Computed properties of LuNbSe4 (P-6m2)

This crystal was modelled from ScNbTe4 (P-6m2; itself made from WSe2 by substitution) by replacing Te by Se, then replacing Sc by Lu.

Structure relaxed by PBE+D3(BJ) in our DFT code. Relaxed separately: LDA (GPAW).

Computing times, on virtual CPUs of a shared Intel Xeon (Granite Rapids) server
Method | k-points | One run
PBE+D3(BJ) (our DFT code) | 12×12×3 | 80 s on 1 CPU
LDA (GPAW) | 12×12×3 | not given
TPSS (VASP) | 12×12×3 | not given
One run is the wall time to compute the 6-atom cell from scratch, at fixed geometry with those k-points, plus any analysis of its bands, orbitals and charges, which differs between methods.

The density of states is a broadened average over interpolated bands, and can be 20% or more from the value at the Fermi level itself.

Formation energy (eV/atom): PBE+D3(BJ) gives −0.900, LDA gives −0.927
Volume per atom (Å³): PBE+D3(BJ) gives 23.30, LDA gives 22.43
Density of states at E_F (states/eV per atom): PBE+D3(BJ) gives 1.07, LDA gives 1.04
Highest phonon at Γ (cm⁻¹): PBE+D3(BJ) gives 266

It has no band gap in PBE+D3(BJ), and the states at the Fermi level are mainly Se p and Nb d. Local-orbital optB88-vdW in the program CP2K disagrees on the volume per atom, giving 25.00 Å³.

At 0 K, PBE+D3(BJ) finds almost no stiffness against one strain, though PBE+D3(BJ) in the program VASP finds no imaginary vibration at the zone centre.

The crystal is hexagonal (P-6m2). Its primitive cell in extended XYZ format, in Å:
6
Lattice="3.5275 0 0 -1.7638 3.0549 0 0 0 12.9733" pbc="T T T"
Lu 1.764 1.018 6.487
Nb 0 2.037 0
Se 0 2.037 8.363
Se 1.764 1.018 1.65
Se 0 2.037 4.611
Se 1.764 1.018 11.324